Relaxed structures: Sn2P2O7

Biaxial strain was applied to Sn2P2O7 in the (001) plane. Positive strain is tensile. The atoms and the rest of the lattice relaxed, so that the only stress is the imposed one.

Sn2P2O7 (P21/c), -0.5% biaxial strain in the (001) plane, relaxed in PBEsol (VASP):
{"group": "P2_1/c", "cell": {"a": 5.178, "b": 9.66, "c": 7.259, "beta": 114.63}, "sites": [["O", "2a", 0, 0, 0], ["O", "4e", 0.0819, 0.7328, 0.6705], ["O", "4e", 0.1049, 0.0417, 0.6965], ["O", "4e", 0.4219, 0.1462, 0.0404], ["P", "4e", 0.1209, 0.1098, 0.8928], ["Sn", "4e", 0.3472, 0.6187, 0.1217]]}

Sn2P2O7 (P21/c), -1% biaxial strain in the (001) plane, relaxed in PBEsol (VASP):
{"group": "P2_1/c", "cell": {"a": 5.152, "b": 9.611, "c": 7.266, "beta": 114.53}, "sites": [["O", "2a", 0, 0, 0], ["O", "4e", 0.0816, 0.7339, 0.6701], ["O", "4e", 0.1047, 0.0421, 0.6961], ["O", "4e", 0.4238, 0.1464, 0.0398], ["P", "4e", 0.1213, 0.1101, 0.8925], ["Sn", "4e", 0.3503, 0.6182, 0.1224]]}

Sn2P2O7 (P21/c), -1.5% biaxial strain in the (001) plane, other dimensions held, relaxed in PBEsol (VASP):
{"group": "P2_1/c", "cell": {"a": 5.126, "b": 9.563, "c": 7.234, "beta": 114.41}, "sites": [["O", "2a", 0, 0, 0], ["O", "4e", 0.0796, 0.7354, 0.6691], ["O", "4e", 0.1054, 0.0431, 0.6948], ["O", "4e", 0.4268, 0.1463, 0.0405], ["P", "4e", 0.123, 0.1107, 0.8927], ["Sn", "4e", 0.3512, 0.6181, 0.1198]]}
